Relaxed structures: Ru4NiGe5

In Ru4NiGe5, a fraction x of the Ge atoms was replaced by Al. Every composition used one cell of 10 atoms with 5 of these sites, and the atoms and the lattice relaxed.

Ru4NiGe5 (C2/m), relaxed in r2SCAN:
{"group": "C2/m", "cell": {"a": 12.627, "b": 4.26, "c": 5.212, "beta": 105.38}, "sites": [["Ge", "2d", 0, 0.5, 0.5], ["Ge", "4i", 0.0972, 0, 0.9047], ["Ge", "4i", 0.1974, 0.5, 0.2951], ["Ni", "2b", 0, 0.5, 0], ["Ru", "4i", 0.101, 0, 0.4082], ["Ru", "4i", 0.2005, 0.5, 0.8034]]}

Ru4NiGe5 (C2/m), relaxed in HSE06:
{"group": "C2/m", "cell": {"a": 12.521, "b": 4.238, "c": 5.208, "beta": 105.38}, "sites": [["Ge", "2d", 0, 0.5, 0.5], ["Ge", "4i", 0.0971, 0, 0.9053], ["Ge", "4i", 0.197, 0.5, 0.2953], ["Ni", "2b", 0, 0.5, 0], ["Ru", "4i", 0.1022, 0, 0.413], ["Ru", "4i", 0.2012, 0.5, 0.8051]]}

Ru4NiAl2Ge3 (Cm), relaxed in PBEsol:
{"group": "Cm", "cell": {"a": 12.6, "b": 4.188, "c": 5.172, "beta": 106.41}, "sites": [["Al", "2a", 0.1029, 0, 0.8992], ["Al", "2a", 0.2984, 0, 0.7024], ["Ge", "2a", 0.1986, 0.5, 0.2971], ["Ge", "2a", 0.3997, 0.5, 0.0844], ["Ge", "2a", 0.5, 0, 0.5213], ["Ni", "2a", 0.0006, 0.5, 0.0036], ["Ru", "2a", 0.0948, 0, 0.3899], ["Ru", "2a", 0.1999, 0.5, 0.7974], ["Ru", "2a", 0.3035, 0, 0.204], ["Ru", "2a", 0.4017, 0.5, 0.6007]]}

Ru4NiAl2Ge3 (Cm), relaxed in HSE06:
{"group": "Cm", "cell": {"a": 12.546, "b": 4.182, "c": 5.184, "beta": 106.55}, "sites": [["Al", "2a", 0.1037, 0, 0.8981], ["Al", "2a", 0.2975, 0, 0.7005], ["Ge", "2a", 0.1995, 0.5, 0.2997], ["Ge", "2a", 0.3989, 0.5, 0.0848], ["Ge", "2a", 0.4997, 0, 0.5222], ["Ni", "2a", 0.0008, 0.5, 0.0019], ["Ru", "2a", 0.0946, 0, 0.3882], ["Ru", "2a", 0.1996, 0.5, 0.7975], ["Ru", "2a", 0.3038, 0, 0.2033], ["Ru", "2a", 0.4019, 0.5, 0.6039]]}

Ru4NiAl3Ge2 (C2/m), relaxed in PBEsol:
{"group": "C2/m", "cell": {"a": 12.578, "b": 4.203, "c": 5.104, "beta": 106.11}, "sites": [["Al", "2d", 0, 0.5, 0.5], ["Al", "4i", 0.2001, 0.5, 0.3124], ["Ge", "4i", 0.1045, 0, 0.8947], ["Ni", "2b", 0, 0.5, 0], ["Ru", "4i", 0.0936, 0, 0.3785], ["Ru", "4i", 0.198, 0.5, 0.8051]]}

Ru4NiAl3Ge2 (C2/m), relaxed in HSE06:
{"group": "C2/m", "cell": {"a": 12.553, "b": 4.203, "c": 5.087, "beta": 106.14}, "sites": [["Al", "2d", 0, 0.5, 0.5], ["Al", "4i", 0.2009, 0.5, 0.3126], ["Ge", "4i", 0.1052, 0, 0.8935], ["Ni", "2b", 0, 0.5, 0], ["Ru", "4i", 0.0936, 0, 0.3774], ["Ru", "4i", 0.1975, 0.5, 0.8039]]}

Ru4NiAl4Ge (Cm), relaxed in PBEsol:
{"group": "Cm", "cell": {"a": 12.552, "b": 4.185, "c": 5.111, "beta": 105.88}, "sites": [["Al", "2a", 0.002, 0.5, 0.5129], ["Al", "2a", 0.104, 0, 0.8947], ["Al", "2a", 0.1984, 0.5, 0.3041], ["Al", "2a", 0.2962, 0, 0.6865], ["Ge", "2a", 0.3977, 0.5, 0.1016], ["Ni", "2a", 0.4996, 0, 0.002], ["Ru", "2a", 0.0932, 0, 0.3815], ["Ru", "2a", 0.2002, 0.5, 0.804], ["Ru", "2a", 0.3058, 0, 0.1974], ["Ru", "2a", 0.4028, 0.5, 0.6152]]}

Ru4NiAl4Ge (Cm), relaxed in HSE06:
{"group": "Cm", "cell": {"a": 12.536, "b": 4.181, "c": 5.099, "beta": 105.85}, "sites": [["Al", "2a", 0.0019, 0.5, 0.5116], ["Al", "2a", 0.1049, 0, 0.8933], ["Al", "2a", 0.1995, 0.5, 0.3057], ["Al", "2a", 0.2952, 0, 0.6857], ["Ge", "2a", 0.3965, 0.5, 0.1035], ["Ni", "2a", 0.4999, 0, 0.0013], ["Ru", "2a", 0.0933, 0, 0.3799], ["Ru", "2a", 0.1994, 0.5, 0.8033], ["Ru", "2a", 0.3058, 0, 0.1981], ["Ru", "2a", 0.4034, 0.5, 0.6175]]}

Ru4NiAl5 (C2/m), relaxed in r2SCAN:
{"group": "C2/m", "cell": {"a": 12.571, "b": 4.188, "c": 5.122, "beta": 105.85}, "sites": [["Al", "2d", 0, 0.5, 0.5], ["Al", "4i", 0.1022, 0, 0.8961], ["Al", "4i", 0.2018, 0.5, 0.3024], ["Ni", "2b", 0, 0.5, 0], ["Ru", "4i", 0.0964, 0, 0.3851], ["Ru", "4i", 0.1973, 0.5, 0.7997]]}
